Relaxed structures: BaSrHfTiO6

In BaSrHfTiO6, every Ti atom was replaced by Zr, Sn or Pb. Each began in the structure of BaSrHfTiO6, and the atoms and the lattice relaxed within its symmetry.

BaSrHfZrO6 (Pmmm), unstable to distortion according to a learned potential, relaxed in PBE (VASP):
{"group": "Pmmm", "cell": {"a": 4.182, "b": 5.916, "c": 5.919}, "sites": [["Ba", "1h", 0.5, 0.5, 0.5], ["Hf", "1e", 0, 0.5, 0], ["O", "1d", 0.5, 0, 0.5], ["O", "1f", 0.5, 0.5, 0], ["O", "4u", 0, 0.2486, 0.2461], ["Sr", "1b", 0.5, 0, 0], ["Zr", "1c", 0, 0, 0.5]]}

BaSrHfZrO6 (Pmmm), unstable to distortion according to a learned potential, relaxed in r2SCAN (our DFT code):
{"group": "Pmmm", "cell": {"a": 4.16, "b": 5.886, "c": 5.889}, "sites": [["Ba", "1h", 0.5, 0.5, 0.5], ["Hf", "1e", 0, 0.5, 0], ["O", "1d", 0.5, 0, 0.5], ["O", "1f", 0.5, 0.5, 0], ["O", "4u", 0, 0.248, 0.2461], ["Sr", "1b", 0.5, 0, 0], ["Zr", "1c", 0, 0, 0.5]]}

BaSrHfSnO6 (Pmmm), unstable to distortion according to a learned potential, relaxed in PBEsol (our DFT code):
{"group": "Pmmm", "cell": {"a": 4.125, "b": 5.793, "c": 5.809}, "sites": [["Ba", "1h", 0.5, 0.5, 0.5], ["Hf", "1e", 0, 0.5, 0], ["O", "1d", 0.5, 0, 0.5], ["O", "1f", 0.5, 0.5, 0], ["O", "4u", 0, 0.2461, 0.2473], ["Sn", "1c", 0, 0, 0.5], ["Sr", "1b", 0.5, 0, 0]]}

BaSrHfPbO6 (Pmm2), unstable to distortion according to a learned potential, relaxed in PBEsol (our DFT code):
{"group": "Pmm2", "cell": {"a": 5.898, "b": 5.929, "c": 4.207}, "sites": [["Ba", "1d", 0.5, 0.5, 0.5804], ["Hf", "1c", 0.5, 0, 0.0791], ["O", "1b", 0, 0.5, 0.5712], ["O", "1c", 0.5, 0, 0.5683], ["O", "4i", 0.2525, 0.2415, 0.0557], ["Pb", "1b", 0, 0.5, 0.0748], ["Sr", "1a", 0, 0, 0.6234]]}

BaSrHfPbO6 (Pmmm), held on the lattice of BaSrHfTiO6, relaxed in PBE (VASP):
{"group": "Pmmm", "cell": {"a": 4.16, "b": 5.733, "c": 5.737}, "sites": [["Ba", "1g", 0, 0.5, 0.5], ["Hf", "1d", 0.5, 0, 0.5], ["O", "1c", 0, 0, 0.5], ["O", "1e", 0, 0.5, 0], ["O", "4v", 0.5, 0.2412, 0.251], ["Pb", "1f", 0.5, 0.5, 0], ["Sr", "1a", 0, 0, 0]]}

BaSrHfPbO6 (Pmmm), held on the lattice of BaSrHfTiO6, relaxed in PBEsol (our DFT code):
{"group": "Pmmm", "cell": {"a": 4.111, "b": 5.672, "c": 5.677}, "sites": [["Ba", "1g", 0, 0.5, 0.5], ["Hf", "1d", 0.5, 0, 0.5], ["O", "1c", 0, 0, 0.5], ["O", "1e", 0, 0.5, 0], ["O", "4v", 0.5, 0.2415, 0.2502], ["Pb", "1f", 0.5, 0.5, 0], ["Sr", "1a", 0, 0, 0]]}

BaSrHfPbO6 (Pmmm), held on the lattice of BaSrHfTiO6, relaxed in r2SCAN (our DFT code):
{"group": "Pmmm", "cell": {"a": 4.128, "b": 5.699, "c": 5.704}, "sites": [["Ba", "1g", 0, 0.5, 0.5], ["Hf", "1d", 0.5, 0, 0.5], ["O", "1c", 0, 0, 0.5], ["O", "1e", 0, 0.5, 0], ["O", "4v", 0.5, 0.2416, 0.2498], ["Pb", "1f", 0.5, 0.5, 0], ["Sr", "1a", 0, 0, 0]]}
